Relaxed structures: SnAu2F8

In SnAu2F8, every F atom was replaced by H, Cl or Br. Each began in the structure of SnAu2F8, and the atoms and the lattice relaxed within its symmetry.

SnAu2F8 (P-1), relaxed in r2SCAN+D3(BJ) (VASP):
{"group": "P-1", "cell": {"a": 5.061, "b": 5.688, "c": 6.017, "alpha": 93.54, "beta": 107.51, "gamma": 104.32}, "sites": [["Au", "2i", 0.2439, 0.6524, 0.5822], ["F", "2i", 0.1951, 0.7631, 0.8871], ["F", "2i", 0.1982, 0.2399, 0.8517], ["F", "2i", 0.3131, 0.5602, 0.2982], ["F", "2i", 0.3367, 0.0829, 0.3017], ["Sn", "1a", 0, 0, 0]]}

SnAu2F8 (P-1), relaxed in rev-vdW-DF2 (VASP):
{"group": "P-1", "cell": {"a": 5.069, "b": 5.795, "c": 6.101, "alpha": 94.72, "beta": 107.15, "gamma": 103.34}, "sites": [["Au", "2i", 0.2423, 0.6518, 0.5844], ["F", "2i", 0.1887, 0.7495, 0.8902], ["F", "2i", 0.1967, 0.2223, 0.8438], ["F", "2i", 0.3163, 0.5675, 0.3006], ["F", "2i", 0.3418, 0.0867, 0.2981], ["Sn", "1a", 0, 0, 0]]}

SnAu2H8 (P-1), relaxed in rev-vdW-DF2 (VASP):
{"group": "P-1", "cell": {"a": 4.618, "b": 5.019, "c": 6.122, "alpha": 95.88, "beta": 95.95, "gamma": 115.86}, "sites": [["Au", "2i", 0.2635, 0.5303, 0.6554], ["H", "2i", 0.1492, 0.7405, 0.8957], ["H", "2i", 0.1543, 0.7274, 0.4617], ["H", "2i", 0.313, 0.2918, 0.82], ["H", "2i", 0.3465, 0.1844, 0.2797], ["Sn", "1a", 0, 0, 0]]}

SnAu2Cl8 (P-1), relaxed in rev-vdW-DF2 (VASP):
{"group": "P-1", "cell": {"a": 5.541, "b": 7.331, "c": 7.476, "alpha": 105.07, "beta": 101.57, "gamma": 100.29}, "sites": [["Au", "2i", 0.2272, 0.634, 0.5786], ["Cl", "2i", 0.1977, 0.7086, 0.8952], ["Cl", "2i", 0.2023, 0.1714, 0.8214], ["Cl", "2i", 0.3271, 0.5872, 0.2915], ["Cl", "2i", 0.3578, 0.1126, 0.31], ["Sn", "1a", 0, 0, 0]]}

SnAu2Br8 (P-1), relaxed in rev-vdW-DF2 (VASP):
{"group": "P-1", "cell": {"a": 5.851, "b": 7.761, "c": 8.084, "alpha": 111.93, "beta": 95.53, "gamma": 101.53}, "sites": [["Au", "2i", 0.2257, 0.6253, 0.5699], ["Br", "2i", 0.2082, 0.6915, 0.8917], ["Br", "2i", 0.2247, 0.1515, 0.8092], ["Br", "2i", 0.3167, 0.6184, 0.2795], ["Br", "2i", 0.3263, 0.1495, 0.319], ["Sn", "1a", 0, 0, 0]]}
